Trigonal TlVF6 from first principles

This crystal was built from TlCrF6 (R-3) by replacing Cr by V.

Method
Structure relaxed by PBEsol in our DFT code. Also run on that structure: the hybrid HSE06 (VASP). Relaxed separately: the machine-learned potential SevenNet-0.

Computing times, on virtual CPUs of a shared AMD EPYC server
Method | k-points | One run
PBEsol (our DFT code) | 8×8×8 | 51 s on 1 CPU
r2SCAN (our DFT code) | 8×8×8 | 34 s on 1 CPU
TASK (VASP) | 8×8×8 | not given
HSE06 (VASP) | 5×5×5 | not given
SevenNet-0 | n/a | under 1 s on 1 CPU
One run is the wall time to compute the 8-atom cell from scratch, at fixed geometry with those k-points, plus any analysis of its bands, orbitals and charges, which differs between methods.

Spin-orbit coupling is left out of the properties listed below, though the crystal holds Tl.

Structure
The crystal is trigonal (R-3). Its primitive cell in fractional coordinates:
a, b, c = 6.14, 6.14, 6.14 Å; α, β, γ = 54.01°, 54.01°, 54.01°
F 0.6656 0.1511 0.4858
F 0.3344 0.8489 0.5142
F 0.1511 0.4858 0.6656
F 0.8489 0.5142 0.3344
F 0.4858 0.6656 0.1511
F 0.5142 0.3344 0.8489
V 0.5 0.5 0.5
Tl 0 0 0

Tl has 6 F at 2.79 Å; V has 6 F at 1.79 Å.

Properties
Property | Method and value
Band gap (eV) | PBEsol gives 2.14, HSE06 gives 2.88
Formation energy (eV/atom) | PBEsol gives −2.563
Volume per atom (Å³) | PBEsol gives 17.60, SevenNet-0 gives 20.51

In PBEsol the gap is direct; the valence edge is mainly Tl s and F p; the conduction edge is mainly V d. r2SCAN in our DFT code disagrees on the volume per atom, giving 15.89 Å³. The hybrid HISS in our DFT code has no result, as its relaxation didn't settle in 14 steps. The hybrid HSE06 in our DFT code has no result, as its relaxation didn't settle in 14 steps.

Stability
At 0 K, PBEsol finds almost no stiffness against one strain, though r2SCAN in our DFT code finds no imaginary vibration at the zone centre.